Tetragonal ScLuAl2O6 from first principles

ScLuAl2O6 was modelled from LaYAl2O6 (P4/mmm; itself made from LaAlO3 by substitution) by replacing Y by Lu, then replacing La by Sc.

The geometry is from PBE (VASP, 520 eV cutoff) under symmetry constraints. Values from the machine-learned potential SevenNet-0 follow a separate relaxation.

Computing times, on virtual CPUs of a shared server
Method | k-points | One run
PBE (VASP) | 6×6×8 | 2.2 min on 1 CPU
SevenNet-0 | n/a | under 1 s on 1 CPU
One run is the wall time to compute the 10-atom cell from scratch, at fixed geometry with those k-points, plus any analysis of its bands, orbitals and charges, which differs between methods.

A machine-learned potential finds that this structure, once disturbed, distorts and gains at least 320 meV per atom. PBE (VASP): With the Lu_3 pseudopotential, Lu's bonds to O and F come out up to about 1% shorter than in all-electron runs with the same functional, and volumes up to 4% smaller.

data_ScLuAl2O6
_symmetry_space_group_name_H-M 'P4/mmm'
_symmetry_Int_Tables_number 123
_cell_length_a 5.177
_cell_length_b 5.177
_cell_length_c 3.662
_cell_angle_alpha 90
_cell_angle_beta 90
_cell_angle_gamma 90
loop_
_atom_site_label
_atom_site_fract_x
_atom_site_fract_y
_atom_site_fract_z
O1 0.2496 0.2496 0
O2 0 0.5 0.5
Al1 0 0.5 0
Lu1 0.5 0.5 0.5
Sc1 0 0 0.5

Al has 6 O at 1.83 Å.

Property | PBE | SevenNet-0
Band gap (eV) | 1.81 | n/a
Formation energy (eV/atom) | −2.999 | −3.029
Volume per atom (Å³) | 9.81 | 9.86
Harmonic-mean electron mass (m_e) | 0.702 | n/a
Harmonic-mean hole mass (m_e) | 0.70 | n/a

In PBE the gap is indirect; the valence edge is mainly O p; the conduction edge is mainly Sc d.

At 0 K, SevenNet-0 finds it unstable, with imaginary vibration at the zone centre (down to 330i cm⁻¹).